Relaxed structures: LaPt3Al2

In LaPt3Al2, one Al atom in 12 was replaced by Sn or Pb. All runs used one cell of 36 atoms, in which the atoms and the lattice relaxed.

LaPt3Al2 (P6/mmm), relaxed in HSE06:
{"group": "P6/mmm", "cell": {"a": 5.628, "c": 3.949}, "sites": [["Al", "2c", "1/3", "2/3", 0], ["La", "1a", 0, 0, 0], ["Pt", "3g", 0, 0.5, 0.5]]}

Sn substituting for Al in LaPt3Al2 (P6/mmm), 1 in 12, relaxed in r2SCAN:
{"group": "R32", "cell": {"a": 9.786, "c": 23.947}, "sites": [["Al", "3a", 0, 0, 0], ["Al", "6c", 0, 0, 0.1665], ["Al", "6c", 0, 0, 0.3312], ["Al", "9d", 0, 0.3289, 0], ["Al", "9e", 0, 0.3297, 0.5], ["La", "9d", 0, 0.6649, 0], ["La", "9e", 0, 0.6597, 0.5], ["Pt", "18f", 0.0004, 0.1699, 0.4119], ["Pt", "18f", 0.0016, 0.1674, 0.7512], ["Pt", "18f", 0.0021, 0.1672, 0.916], ["Sn", "3b", 0, 0, 0.5]]}

Sn substituting for Al in LaPt3Al2 (P6/mmm), 1 in 12, relaxed in PBEsol:
{"group": "R32", "cell": {"a": 9.697, "c": 23.982}, "sites": [["Al", "3a", 0, 0, 0], ["Al", "6c", 0, 0, 0.1666], ["Al", "6c", 0, 0, 0.3311], ["Al", "9d", 0, 0.3287, 0], ["Al", "9e", 0, 0.3295, 0.5], ["La", "9d", 0, 0.6647, 0], ["La", "9e", 0, 0.6597, 0.5], ["Pt", "18f", 0.0003, 0.1696, 0.412], ["Pt", "18f", 0.0016, 0.1675, 0.7512], ["Pt", "18f", 0.0019, 0.1672, 0.916], ["Sn", "3b", 0, 0, 0.5]]}

Sn substituting for Al in LaPt3Al2 (P6/mmm), 1 in 12, relaxed in HSE06:
{"group": "R32", "cell": {"a": 9.766, "c": 23.92}, "sites": [["Al", "3a", 0, 0, 0], ["Al", "6c", 0, 0, 0.1664], ["Al", "6c", 0, 0, 0.331], ["Al", "9d", 0, 0.3293, 0], ["Al", "9e", 0, 0.3292, 0.5], ["La", "9d", 0, 0.6651, 0], ["La", "9e", 0, 0.6594, 0.5], ["Pt", "18f", 0.0004, 0.1697, 0.412], ["Pt", "18f", 0.0014, 0.1673, 0.7513], ["Pt", "18f", 0.0018, 0.1672, 0.9161], ["Sn", "3b", 0, 0, 0.5]]}

Pb substituting for Al in LaPt3Al2 (P6/mmm), 1 in 12, relaxed in r2SCAN:
{"group": "R32", "cell": {"a": 9.798, "c": 24.038}, "sites": [["Al", "3a", 0, 0, 0], ["Al", "6c", 0, 0, 0.1667], ["Al", "6c", 0, 0, 0.3303], ["Al", "9d", 0, 0.3256, 0], ["Al", "9e", 0, 0.3303, 0.5], ["La", "9d", 0, 0.6634, 0], ["La", "9e", 0, 0.6588, 0.5], ["Pb", "3b", 0, 0, 0.5], ["Pt", "18f", 0.0004, 0.1712, 0.4097], ["Pt", "18f", 0.0022, 0.1677, 0.7516], ["Pt", "18f", 0.0027, 0.1673, 0.9157]]}

Pb substituting for Al in LaPt3Al2 (P6/mmm), 1 in 12, relaxed in PBEsol:
{"group": "R32", "cell": {"a": 9.706, "c": 24.077}, "sites": [["Al", "3a", 0, 0, 0], ["Al", "6c", 0, 0, 0.1667], ["Al", "6c", 0, 0, 0.3303], ["Al", "9d", 0, 0.3256, 0], ["Al", "9e", 0, 0.3297, 0.5], ["La", "9d", 0, 0.6633, 0], ["La", "9e", 0, 0.6587, 0.5], ["Pb", "3b", 0, 0, 0.5], ["Pt", "18f", 0.0003, 0.1707, 0.4098], ["Pt", "18f", 0.0022, 0.1679, 0.7515], ["Pt", "18f", 0.0025, 0.1672, 0.9157]]}

Pb substituting for Al in LaPt3Al2 (P6/mmm), 1 in 12, relaxed in HSE06:
{"group": "R32", "cell": {"a": 9.778, "c": 24.004}, "sites": [["Al", "3b", 0, 0, 0.5], ["Al", "6c", 0, 0, 0.1698], ["Al", "6c", 0, 0, 0.3335], ["Al", "9d", 0, 0.3296, 0], ["Al", "9e", 0, 0.3265, 0.5], ["La", "9d", 0, 0.6583, 0], ["La", "9e", 0, 0.6639, 0.5], ["Pb", "3a", 0, 0, 0], ["Pt", "18f", 0.0003, 0.1708, 0.9098], ["Pt", "18f", 0.0019, 0.1676, 0.2517], ["Pt", "18f", 0.0023, 0.1672, 0.4158]]}
